Crystal record: Ge7Si2C3 (Cm)

The starting structure is that of Ge (Fd-3m), with 1/4 of the Ge replaced by C and 1/6 of the Ge replaced by Si in one ordered arrangement.

VASP relaxed the cell in r2SCAN, with PBE PAW potentials (C, Si, Ge_d), a 520 eV cutoff, Gaussian smearing of 0.1 eV. A copy was also relaxed with the machine-learned potential MACE-MPA-0.

Computing times, on virtual CPUs of a shared Intel Xeon server
Method | k-points | One run
r2SCAN (VASP) | 9×9×9 | not given
r2SCAN (GPAW) | 9×9×9 | 31 min on 8 CPUs
OFR2 (VASP) | 9×9×9 | not given
MACE-MPA-0 | n/a | under 1 s on 1 CPU
One run is the wall time to compute the 12-atom cell from scratch, at fixed geometry with those k-points, plus any analysis of its bands, orbitals and charges, which differs between methods.

The formation energy's elemental references include diamond-cubic C. The density of states is a broadened average over interpolated bands, and can be 20% or more from the value at the Fermi level itself.

The crystal is monoclinic (Cm). Its primitive cell in fractional coordinates:
a, b, c = 3.583, 6.226, 9.568 Å; α, β, γ = 77.65°, 100.79°, 106.72°
C 0.6675 0.9852 0.3497
C 0.0023 0.5069 0.4977
C 0.6609 0.5098 0.8121
Si 0.3331 0.0076 0.6586
Si 0.3303 0.4888 0.1718
Ge 0.0056 0.0069 0.0044
Ge 0.5238 0.8877 0.1599
Ge 0.1502 0.8545 0.446
Ge 0.5139 0.4134 0.6144
Ge 0.8182 0.8451 0.7913
Ge 0.166 0.4083 0.9237
Ge 0.8281 0.3358 0.3204

Formation energy (eV/atom): r2SCAN gives 0.429, MACE-MPA-0 gives 0.397
Volume per atom (Å³): r2SCAN gives 16.49, MACE-MPA-0 gives 16.29
Bulk modulus (GPa): MACE-MPA-0 gives 135
Density of states within 0.4 eV of E_F (states/eV per atom): r2SCAN gives 0.05

It has no band gap in r2SCAN.

At 0 K, MACE-MPA-0 finds no imaginary vibration in a supercell of 24 atoms. In r2SCAN it is unstable against its elements.